Cubic HfPdGe from first principles

HfPdGe was built from TiPdGe (F-43m; itself made from TiPtSi by substitution) by replacing Ti by Hf.

How was it computed?
Structure relaxed by PBEsol in the program VASP. Also run on that structure: G0W0@PBE (VASP).

Computing times, on virtual CPUs of a shared Intel Xeon server
Method | k-points | One run
PBEsol (VASP) | 8×8×8 | not given
rSCAN (GPAW) | 8×8×8 | 1.7 min on 2 CPUs
HSE06 (VASP) | 5×5×5 | not given
G0W0@PBE (VASP) | 4×4×4 | not given
One run is the wall time to compute the 3-atom cell from scratch, at fixed geometry with those k-points, plus any analysis of its bands, orbitals and charges, which differs between methods.

The G0W0@PBE gap is rough, as its k-mesh is coarse. For the thermal conductivity, force constants were fitted to randomly displaced supercells, with k-meshes of their own, for the phonons' Boltzmann equation with three-phonon, four-phonon and isotope scattering. The crystal is perfect, ordered and at its 0 K volume, and conduction by electrons is left out. With PBEsol, half of 51 measured crystals came within a fifth and nine in ten within a factor of 1.7, not counting the softest and most anharmonic, for which no value is given. A learned potential lacks long-range dipole forces, and is typically 10 to 25% from DFT.

Where are the atoms?
data_HfPdGe
_symmetry_space_group_name_H-M 'F-43m'
_symmetry_Int_Tables_number 216
_cell_length_a 6.058
_cell_length_b 6.058
_cell_length_c 6.058
_cell_angle_alpha 90
_cell_angle_beta 90
_cell_angle_gamma 90
loop_
_atom_site_label
_atom_site_fract_x
_atom_site_fract_y
_atom_site_fract_z
Hf1 0 0 0.5
Ge1 0 0 0
Pd1 0.25 0.25 0.75

What does the calculation predict?
Band gap (eV): PBEsol gives 0.60, G0W0@PBE gives 0.90
Formation energy (eV/atom): PBEsol gives −0.770
Volume per atom (Å³): PBEsol gives 18.53
Mean lattice thermal conductivity at 300 K (W/(m K)): PBEsol gives 17.9

In PBEsol the gap is indirect; the valence edge is mainly Hf d and Pd p; the conduction edge is mainly Pd d and Hf d. Local-orbital vdW-DF2 in the program SIESTA disagrees on the volume per atom, giving 20.87 Å³.

What is known of its stability?
At 0 K, PBEsol finds no imaginary vibration at the zone centre.